Relaxed structures: Ba2SrPd4Sn3

One point defect at a time was put into Ba2SrPd4Sn3: Pd vacancy (site 3 of 3); Pd-on-Sn antisite (4-fold site); Ba vacancy. The perfect cell has 30 atoms. Its lattice was held, and the atoms relaxed.

Ba2SrPd4Sn3 (P-4m2), relaxed in PBEsol:
{"group": "P-4m2", "cell": {"a": 4.744, "c": 11.124}, "sites": [["Ba", "2g", 0, 0.5, 0.7325], ["Pd", "1c", 0.5, 0.5, 0.5], ["Pd", "1d", 0, 0, 0.5], ["Pd", "2g", 0, 0.5, 0.1478], ["Sn", "1b", 0.5, 0.5, 0], ["Sn", "2g", 0, 0.5, 0.387], ["Sr", "1a", 0, 0, 0]]}

A neutral Pd vacancy (site 3 of 3) in Ba2SrPd4Sn3 (P-4m2), 30-atom cell, relaxed in PBEsol:
29
Lattice="4.7438 4.7438 0 -4.7438 9.4876 0 0 0 11.1244" pbc="T T T"
Sn 2.157 7.044 0.138
Sn -2.157 11.931 0.138
Pd -2.361 4.729 1.624
Pd 2.372 4.744 1.636
Pd -2.383 9.502 1.624
Ba 0 2.372 2.981
Ba -0.069 7.062 2.993
Ba 0.069 11.913 2.993
Sn 2.372 4.744 4.341
Sn 2.378 9.444 4.307
Sn -2.378 9.531 4.307
Pd -2.372 7.116 5.541
Pd 0.01 0.162 5.621
Pd 2.232 2.382 5.622
Pd -0.01 4.581 5.621
Pd 2.512 7.106 5.622
Pd 0 9.488 5.553
Sn 0.06 7.04 6.752
Sn -0.06 11.935 6.752
Sn 0 2.372 7.13
Ba 2.372 4.744 8.139
Ba -2.263 9.399 8.072
Ba 2.263 9.576 8.072
Pd -0.02 7.053 9.454
Pd 0.02 11.922 9.454
Sr 0.06 0.25 10.903
Sr -0.06 4.493 10.903
Sn -2.372 7.116 11.099
Sr 0 9.488 11.114

A neutral Pd-on-Sn antisite (4-fold site) in Ba2SrPd4Sn3 (P-4m2), 30-atom cell, relaxed in PBEsol:
{"group": "C222", "cell": {"a": 6.709, "b": 20.126, "c": 11.124}, "sites": [["Ba", "4k", 0.25, 0.25, 0.7392], ["Ba", "8l", 0.2477, 0.4208, 0.2689], ["Pd", "2b", 0, 0.5, 0], ["Pd", "2c", 0, 0.5, 0.5], ["Pd", "2d", 0, 0, 0.5], ["Pd", "4h", 0, 0.1731, 0.5], ["Pd", "4h", 0, 0.3255, 0.5], ["Pd", "4k", 0.25, 0.25, 0.1343], ["Pd", "8l", 0.219, 0.0892, 0.8391], ["Sn", "4g", 0, 0.1689, 0], ["Sn", "4k", 0.25, 0.25, 0.3734], ["Sn", "8l", 0.2483, 0.4127, 0.6017], ["Sr", "2a", 0, 0, 0], ["Sr", "4g", 0, 0.3459, 0]]}

A neutral Ba vacancy in Ba2SrPd4Sn3 (P-4m2), 30-atom cell, relaxed in PBEsol:
29
Lattice="4.7438 4.7438 0 -4.7438 9.4876 0 0 0 11.1244" pbc="T T T"
Sn -2.372 7.116 0.07
Sr 0.149 0.392 0.416
Sr -0.149 4.352 0.416
Pd -2.098 9.436 1.643
Pd 2.098 9.539 1.643
Pd 2.372 4.744 1.661
Ba -0.034 7.197 2.935
Ba 0.034 11.778 2.935
Sn -2.353 4.71 4.312
Sn 2.372 4.744 4.323
Sn -2.391 9.522 4.312
Pd -0.023 5.049 5.514
Pd 2.117 7.121 5.544
Pd -2.117 11.854 5.544
Pd 0.023 13.926 5.514
Pd -2.372 7.116 5.574
Pd 0 9.488 5.596
Sn 0 2.372 6.25
Sn -0.115 7.276 7.006
Sn 0.115 11.7 7.006
Ba -2.102 4.546 8.111
Ba 2.372 4.744 8.134
Ba -2.641 9.686 8.111
Pd 0 2.372 9.195
Pd -0.134 6.826 9.617
Pd 0.134 12.149 9.617
Sr 0 9.488 10.692
Sn 2.13 6.939 11.102
Sn -2.13 12.036 11.102
